Triclinic Al2PAs from first principles

Al2PAs was built from Al2PBi (I-42d) by replacing Bi by As, then rearranging the P and As atoms into a pattern of space group P1.

Structure relaxed by HSE06 in the program VASP. Relaxed separately: r2SCAN (VASP) and the machine-learned potential SevenNet-0.

Computing times, on virtual CPUs of a shared Intel Xeon server
Method | k-points | One run
HSE06 (VASP) | 3×3×2 | not given
r2SCAN (VASP) | 4×4×3 | not given
mBJ (VASP) | 4×4×3 | not given
TASK (GPAW) | 4×4×3 | 4.7 min on 4 CPUs
DD-RSH-CAM (VASP) | 2×2×2 | not given
SevenNet-0 | n/a | under 1 s on 1 CPU
One run is the wall time to compute the 16-atom cell from scratch, at fixed geometry with those k-points, plus any analysis of its bands, orbitals and charges, which differs between methods. One run of DD-RSH-CAM (VASP) leaves out the run for its permittivity. Semilocal runs correct the energies, forces and stresses of HSE06 (VASP) for a coarse k-mesh, and a single run's time leaves them out.

The formation energy's elemental references include orthorhombic P. The HSE06 k-mesh is coarse, which can put its gap about 0.05 eV off.

The crystal is triclinic, P1 (No. 1), with a = 6.823 Å, b = 6.824 Å, c = 7.880 Å, α = 90.0°, β = 90.0°, γ = 109.5°. Its sites are Al (0.379, 0.634, 0.238), (0.885, 0.138, 0.744), (0.383, 0.128, 0.488), (0.877, 0.624, 0.994), (0.875, 0.136, 0.244), (0.377, 0.625, 0.750), (0.385, 0.137, 0), (0.887, 0.626, 0.494); P (0.506, 0.006, 0.242), (0.006, 0.506, 0.746), (0.506, 0.506, 0.996), (0.006, 0.506, 0.242); As (0.006, 0.006, 0.492), (0.506, 0.006, 0.746), (0.006, 0.006, 0.996), (0.506, 0.507, 0.492).

At 0 K, SevenNet-0 finds no imaginary vibration in a supercell of 64 atoms. In HSE06 another ordering, of space group I-42d, lies 3 meV/atom lower.

Property | HSE06 | r2SCAN | SevenNet-0
Band gap (eV) | 2.01 | 1.67 | n/a
Formation energy (eV/atom) | −0.679 | −0.684 | −0.571
Volume per atom (Å³) | 21.62 | 21.63 | 22.10
Bulk modulus (GPa) | n/a | n/a | 82
Harmonic-mean electron mass (m_e) | n/a | 0.307 | n/a
Harmonic-mean hole mass (m_e) | n/a | 0.31 | n/a

In HSE06 the gap is indirect; the valence edge is mainly As p and P p.